Cubic Na5Li3Te4 from first principles

Na5Li3Te4 was modelled from Li2Te (Fm-3m) by replacing 62.5% of the Li by Na in an ordered pattern.

How was it computed?
The geometry is from PBEsol (Quantum ESPRESSO, 40 Ry cutoff) under symmetry constraints. Single-point runs followed with the hybrid HSE06@PBE (GPAW). Values from the machine-learned potential PET-OMAD-S follow a separate relaxation.

Computing times, on virtual CPUs of a shared Intel Xeon server
Method | k-points | One run
PBEsol (Quantum ESPRESSO) | 4×4×4 | 2.4 min on 1 CPU
r2SCAN (VASP) | 4×4×4 | not given
HSE06@PBE (GPAW) | 2×2×2 | not given
PET-OMAD-S | n/a | under 1 s on 1 CPU
One run is the wall time to compute the 12-atom cell from scratch, at fixed geometry with those k-points, plus any analysis of its bands, orbitals and charges, which differs between methods.

Spin-orbit coupling is left out of the properties listed below, though the crystal holds Te. The thermal expansion is from quasi-harmonic theory to first order, for the perfect crystal. Against 85 measured crystals, PBEsol's mean coefficient was typically 8% off in insulators and 12% in metals, mostly too low, and one time in ten a quarter off or more. The phonons were computed in supercells, with k-meshes of their own. The learned potential's expansion is only a rough guide: typically 10% off PBEsol's, and at times a third or more.

What does the calculation predict?
Property | PBEsol | HSE06@PBE | PET-OMAD-S
Band gap (eV) | 2.29 | 3.14 | n/a
Formation energy (eV/atom) | −0.902 | n/a | −0.910
Volume per atom (Å³) | 28.54 | n/a | 28.54
Mean linear thermal expansion coefficient at 300 K (10⁻⁶/K) | 28.0 | n/a | 28.2

In PBEsol the gap is direct in this ordered cell; the valence edge is mainly Te p; the conduction edge is mainly Na s and Te s.

What is known of its stability?
At 0 K, PBEsol finds no imaginary vibration at the zone centre. Its PBEsol energy of mixing from Li2Te and Na2Te in the Fm-3m structure is +42 meV/atom.

Where are the atoms?
Cubic, P-43m (No. 215), with a = 6.996 Å
Li 3d (0, 0, 1/2)
Na 1b (1/2, 1/2, 1/2), 3c (0, 1/2, 1/2), 1a (0, 0, 0)
Te 4e (0.244, 0.244, 0.756)